Relaxed structures: HfTiOs2As2

Biaxial strain was applied to HfTiOs2As2 in the (100) plane. Positive strain is tensile. Indices refer to the conventional cell of the ordered crystal (Amm2). On the hexagonal axes of the simpler crystal in which Ti and Hf aren't told apart, (100) is of the type {0001}. The atoms and the rest of the lattice relaxed, so that the only stress is the imposed one.

HfTiOs2As2 (Amm2), -1% biaxial strain in the (100) plane, relaxed in LDA (VASP):
{"group": "Amm2", "cell": {"a": 7.744, "b": 11.054, "c": 6.365}, "sites": [["As", "2a", 0, 0, 0.9762], ["As", "2b", 0.5, 0, 0.0238], ["As", "8f", 0.2459, 0.1671, 0.5001], ["Hf", "2a", 0, 0, 0.4148], ["Hf", "4e", 0.5, 0.2099, 0.7896], ["Os", "4c", 0.2602, 0, 0.752], ["Os", "8f", 0.2435, 0.1239, 0.1235], ["Ti", "2b", 0.5, 0, 0.4272], ["Ti", "4d", 0, 0.2109, 0.7901]]}

HfTiOs2As2 (Amm2), -0.5% biaxial strain in the (100) plane, relaxed in LDA (VASP):
{"group": "Amm2", "cell": {"a": 7.701, "b": 11.11, "c": 6.397}, "sites": [["As", "2a", 0, 0, 0.9753], ["As", "2b", 0.5, 0, 0.0245], ["As", "8f", 0.246, 0.1671, 0.5002], ["Hf", "2a", 0, 0, 0.4136], ["Hf", "4e", 0.5, 0.2094, 0.7904], ["Os", "4c", 0.2608, 0, 0.7521], ["Os", "8f", 0.2432, 0.1238, 0.1236], ["Ti", "2b", 0.5, 0, 0.4261], ["Ti", "4d", 0, 0.2105, 0.7901]]}

HfTiOs2As2 (Amm2), +0.5% biaxial strain in the (100) plane, relaxed in LDA (VASP):
{"group": "Amm2", "cell": {"a": 7.612, "b": 11.222, "c": 6.462}, "sites": [["As", "2a", 0, 0, 0.0291], ["As", "2b", 0.5, 0, 0.9723], ["As", "8f", 0.2462, 0.1671, 0.4996], ["Hf", "2a", 0, 0, 0.5884], ["Hf", "4e", 0.5, 0.209, 0.2078], ["Os", "4c", 0.2643, 0, 0.2475], ["Os", "8f", 0.2415, 0.1237, 0.8761], ["Ti", "2b", 0.5, 0, 0.577], ["Ti", "4d", 0, 0.2096, 0.21]]}

HfTiOs2As2 (Amm2), +1% biaxial strain in the (100) plane, relaxed in LDA (VASP):
{"group": "Amm2", "cell": {"a": 7.51, "b": 11.278, "c": 6.494}, "sites": [["As", "2a", 0, 0, 0.0461], ["As", "2b", 0.5, 0, 0.9621], ["As", "8f", 0.2457, 0.1674, 0.4983], ["Hf", "2a", 0, 0, 0.5887], ["Hf", "4e", 0.5, 0.211, 0.2059], ["Os", "4c", 0.2775, 0, 0.2469], ["Os", "8f", 0.2345, 0.1234, 0.8741], ["Ti", "2b", 0.5, 0, 0.5831], ["Ti", "4d", 0, 0.2087, 0.2124]]}

HfTiOs2As2 (Amm2), +1% biaxial strain in the (100) plane, other dimensions held, relaxed in LDA (VASP):
{"group": "Amm2", "cell": {"a": 7.659, "b": 11.278, "c": 6.494}, "sites": [["As", "2a", 0, 0, 0.0281], ["As", "2b", 0.5, 0, 0.973], ["As", "8f", 0.2463, 0.1671, 0.4996], ["Hf", "2a", 0, 0, 0.5892], ["Hf", "4e", 0.5, 0.2087, 0.2079], ["Os", "4c", 0.2633, 0, 0.2473], ["Os", "8f", 0.242, 0.1236, 0.8762], ["Ti", "2b", 0.5, 0, 0.576], ["Ti", "4d", 0, 0.2099, 0.2099]]}
